Relaxed structures: Zr6NO

In Zr6NO, one O atom in 4 was replaced by B, F or P. All runs used one cell of 32 atoms, in which the atoms and the lattice relaxed.

Zr6NO (P-31c), relaxed in r2SCAN:
{"group": "P-31c", "cell": {"a": 5.66, "c": 10.46}, "sites": [["N", "2b", 0, 0, 0], ["O", "2d", "1/3", "2/3", 0.75], ["Zr", "12i", 0.0109, 0.331, 0.8768]]}

Zr6NO (P-31c), relaxed in PBEsol:
{"group": "P-31c", "cell": {"a": 5.598, "c": 10.352}, "sites": [["N", "2b", 0, 0, 0], ["O", "2c", "1/3", "2/3", 0.25], ["Zr", "12i", 0.01, 0.3312, 0.1234]]}

Zr6NO (P-31c), relaxed in r2SCAN+D3(BJ)-ATM:
{"group": "P-31c", "cell": {"a": 5.643, "c": 10.426}, "sites": [["N", "2b", 0, 0, 0], ["O", "2c", "1/3", "2/3", 0.25], ["Zr", "12i", 0.0103, 0.3311, 0.1233]]}

Zr6NO (P-31c), relaxed in HSE06:
{"group": "P-31c", "cell": {"a": 5.638, "c": 10.448}, "sites": [["N", "2b", 0, 0, 0], ["O", "2d", "1/3", "2/3", 0.75], ["Zr", "12i", 0.0116, 0.3311, 0.6229]]}

Zr6NO (P-31c), relaxed in HSE12s:
{"group": "P-31c", "cell": {"a": 5.637, "c": 10.436}, "sites": [["N", "2b", 0, 0, 0], ["O", "2d", "1/3", "2/3", 0.75], ["Zr", "12i", 0.012, 0.3311, 0.6231]]}

B substituting for O in Zr6NO (P-31c), 1 in 4, relaxed in r2SCAN:
{"group": "P312", "cell": {"a": 5.686, "c": 21.05}, "sites": [["B", "1c", "1/3", "2/3", 0], ["N", "2g", 0, 0, 0.129], ["N", "2g", 0, 0, 0.3763], ["O", "1d", "1/3", "2/3", 0.5], ["O", "2i", "2/3", "1/3", 0.2526], ["Zr", "6l", 0.0036, 0.3265, 0.9338], ["Zr", "6l", 0.0115, 0.3311, 0.4371], ["Zr", "6l", 0.3299, 0.011, 0.1899], ["Zr", "6l", 0.331, 0.0119, 0.6847]]}

B substituting for O in Zr6NO (P-31c), 1 in 4, relaxed in PBEsol:
{"group": "P312", "cell": {"a": 5.622, "c": 20.831}, "sites": [["B", "1c", "1/3", "2/3", 0], ["N", "2g", 0, 0, 0.1291], ["N", "2g", 0, 0, 0.3763], ["O", "1d", "1/3", "2/3", 0.5], ["O", "2i", "2/3", "1/3", 0.2525], ["Zr", "6l", 0.0013, 0.3256, 0.9338], ["Zr", "6l", 0.0107, 0.3312, 0.4372], ["Zr", "6l", 0.3301, 0.0098, 0.19], ["Zr", "6l", 0.3311, 0.0109, 0.6849]]}

B substituting for O in Zr6NO (P-31c), 1 in 4, relaxed in r2SCAN+D3(BJ)-ATM:
{"group": "P312", "cell": {"a": 5.668, "c": 20.985}, "sites": [["B", "1c", "1/3", "2/3", 0], ["N", "2g", 0, 0, 0.129], ["N", "2g", 0, 0, 0.3763], ["O", "1d", "1/3", "2/3", 0.5], ["O", "2i", "2/3", "1/3", 0.2526], ["Zr", "6l", 0.0029, 0.3264, 0.9339], ["Zr", "6l", 0.011, 0.3311, 0.4372], ["Zr", "6l", 0.33, 0.0104, 0.1899], ["Zr", "6l", 0.3311, 0.0113, 0.6847]]}

B substituting for O in Zr6NO (P-31c), 1 in 4, relaxed in HSE06:
{"group": "P312", "cell": {"a": 5.664, "c": 21.032}, "sites": [["B", "1c", "1/3", "2/3", 0], ["N", "2g", 0, 0, 0.1289], ["N", "2g", 0, 0, 0.3763], ["O", "1d", "1/3", "2/3", 0.5], ["O", "2i", "2/3", "1/3", 0.2526], ["Zr", "6l", 0.0043, 0.3264, 0.9338], ["Zr", "6l", 0.0123, 0.3313, 0.4369], ["Zr", "6l", 0.33, 0.0117, 0.1896], ["Zr", "6l", 0.3311, 0.0129, 0.6845]]}

B substituting for O in Zr6NO (P-31c), 1 in 4, relaxed in HSE12s:
{"group": "P312", "cell": {"a": 5.664, "c": 21.014}, "sites": [["B", "1c", "1/3", "2/3", 0], ["N", "2g", 0, 0, 0.129], ["N", "2g", 0, 0, 0.3763], ["O", "1d", "1/3", "2/3", 0.5], ["O", "2i", "2/3", "1/3", 0.2527], ["Zr", "6l", 0.0046, 0.3264, 0.9337], ["Zr", "6l", 0.0127, 0.3312, 0.437], ["Zr", "6l", 0.33, 0.0121, 0.1897], ["Zr", "6l", 0.3311, 0.0132, 0.6845]]}

F substituting for O in Zr6NO (P-31c), 1 in 4, relaxed in r2SCAN:
{"group": "P312", "cell": {"a": 5.672, "c": 20.936}, "sites": [["F", "1c", "1/3", "2/3", 0], ["N", "2g", 0, 0, 0.1261], ["N", "2g", 0, 0, 0.3753], ["O", "1d", "1/3", "2/3", 0.5], ["O", "2i", "2/3", "1/3", 0.2506], ["Zr", "6l", 0.0108, 0.3311, 0.4368], ["Zr", "6l", 0.3237, 0.0024, 0.9348], ["Zr", "6l", 0.3309, 0.0108, 0.6861], ["Zr", "6l", 0.3315, 0.0102, 0.1875]]}

F substituting for O in Zr6NO (P-31c), 1 in 4, relaxed in PBEsol:
{"group": "P312", "cell": {"a": 5.609, "c": 20.731}, "sites": [["F", "1c", "1/3", "2/3", 0], ["N", "2g", 0, 0, 0.1263], ["N", "2g", 0, 0, 0.3754], ["O", "1d", "1/3", "2/3", 0.5], ["O", "2i", "2/3", "1/3", 0.2507], ["Zr", "6l", 0.0101, 0.3312, 0.4369], ["Zr", "6l", 0.3247, 0.0035, 0.9348], ["Zr", "6l", 0.331, 0.01, 0.6861], ["Zr", "6l", 0.3316, 0.0094, 0.1877]]}

F substituting for O in Zr6NO (P-31c), 1 in 4, relaxed in r2SCAN+D3(BJ)-ATM:
{"group": "P312", "cell": {"a": 5.654, "c": 20.868}, "sites": [["F", "1c", "1/3", "2/3", 0], ["N", "2g", 0, 0, 0.1261], ["N", "2g", 0, 0, 0.3753], ["O", "1d", "1/3", "2/3", 0.5], ["O", "2i", "2/3", "1/3", 0.2506], ["Zr", "6l", 0.0104, 0.3311, 0.4368], ["Zr", "6l", 0.3241, 0.0026, 0.9349], ["Zr", "6l", 0.3309, 0.0103, 0.6862], ["Zr", "6l", 0.3315, 0.0097, 0.1875]]}

F substituting for O in Zr6NO (P-31c), 1 in 4, relaxed in HSE06:
{"group": "P312", "cell": {"a": 5.652, "c": 20.904}, "sites": [["F", "1c", "1/3", "2/3", 0], ["N", "2g", 0, 0, 0.1261], ["N", "2g", 0, 0, 0.3753], ["O", "1d", "1/3", "2/3", 0.5], ["O", "2i", "2/3", "1/3", 0.2506], ["Zr", "6l", 0.0115, 0.3312, 0.4366], ["Zr", "6l", 0.3229, 0.0018, 0.9346], ["Zr", "6l", 0.331, 0.0115, 0.686], ["Zr", "6l", 0.3317, 0.0107, 0.1872]]}

F substituting for O in Zr6NO (P-31c), 1 in 4, relaxed in HSE12s:
{"group": "P312", "cell": {"a": 5.651, "c": 20.883}, "sites": [["F", "1c", "1/3", "2/3", 0], ["N", "2g", 0, 0, 0.1261], ["N", "2g", 0, 0, 0.3753], ["O", "1d", "1/3", "2/3", 0.5], ["O", "2i", "2/3", "1/3", 0.2506], ["Zr", "6l", 0.0119, 0.3312, 0.4367], ["Zr", "6l", 0.3225, 0.0014, 0.9347], ["Zr", "6l", 0.3309, 0.0119, 0.686], ["Zr", "6l", 0.3316, 0.0111, 0.1873]]}

P substituting for O in Zr6NO (P-31c), 1 in 4, relaxed in r2SCAN:
{"group": "P312", "cell": {"a": 5.699, "c": 21.287}, "sites": [["N", "2g", 0, 0, 0.134], ["N", "2g", 0, 0, 0.3778], ["O", "1d", "1/3", "2/3", 0.5], ["O", "2i", "2/3", "1/3", 0.2555], ["P", "1c", "1/3", "2/3", 0], ["Zr", "6l", 0.0118, 0.3311, 0.4379], ["Zr", "6l", 0.3254, 0.008, 0.9273], ["Zr", "6l", 0.3307, 0.0112, 0.1933], ["Zr", "6l", 0.3312, 0.0118, 0.6823]]}

P substituting for O in Zr6NO (P-31c), 1 in 4, relaxed in PBEsol:
{"group": "P312", "cell": {"a": 5.635, "c": 21.079}, "sites": [["N", "2g", 0, 0, 0.1344], ["N", "2g", 0, 0, 0.3779], ["O", "1d", "1/3", "2/3", 0.5], ["O", "2i", "2/3", "1/3", 0.2557], ["P", "1c", "1/3", "2/3", 0], ["Zr", "6l", 0.0109, 0.3312, 0.4381], ["Zr", "6l", 0.3265, 0.0108, 0.9274], ["Zr", "6l", 0.3308, 0.0098, 0.1937], ["Zr", "6l", 0.3312, 0.011, 0.6824]]}

P substituting for O in Zr6NO (P-31c), 1 in 4, relaxed in r2SCAN+D3(BJ)-ATM:
{"group": "P312", "cell": {"a": 5.681, "c": 21.217}, "sites": [["N", "2g", 0, 0, 0.1339], ["N", "2g", 0, 0, 0.3778], ["O", "1d", "1/3", "2/3", 0.5], ["O", "2i", "2/3", "1/3", 0.2555], ["P", "1c", "1/3", "2/3", 0], ["Zr", "6l", 0.0112, 0.3311, 0.4379], ["Zr", "6l", 0.326, 0.0088, 0.9275], ["Zr", "6l", 0.3307, 0.0105, 0.1933], ["Zr", "6l", 0.3312, 0.0113, 0.6824]]}

P substituting for O in Zr6NO (P-31c), 1 in 4, relaxed in HSE06:
{"group": "P312", "cell": {"a": 5.678, "c": 21.253}, "sites": [["N", "2g", 0, 0, 0.1338], ["N", "2g", 0, 0, 0.3778], ["O", "1d", "1/3", "2/3", 0.5], ["O", "2i", "2/3", "1/3", 0.2553], ["P", "1c", "1/3", "2/3", 0], ["Zr", "6l", 0.0126, 0.3313, 0.4377], ["Zr", "6l", 0.3243, 0.0064, 0.9274], ["Zr", "6l", 0.3308, 0.0122, 0.1927], ["Zr", "6l", 0.3313, 0.0127, 0.6822]]}

P substituting for O in Zr6NO (P-31c), 1 in 4, relaxed in HSE12s:
{"group": "P312", "cell": {"a": 5.677, "c": 21.231}, "sites": [["N", "2g", 0, 0, 0.1338], ["N", "2g", 0, 0, 0.3778], ["O", "1d", "1/3", "2/3", 0.5], ["O", "2i", "2/3", "1/3", 0.2554], ["P", "1c", "1/3", "2/3", 0], ["Zr", "6l", 0.013, 0.3312, 0.4377], ["Zr", "6l", 0.3238, 0.0061, 0.9274], ["Zr", "6l", 0.3307, 0.0125, 0.1928], ["Zr", "6l", 0.3313, 0.013, 0.6822]]}
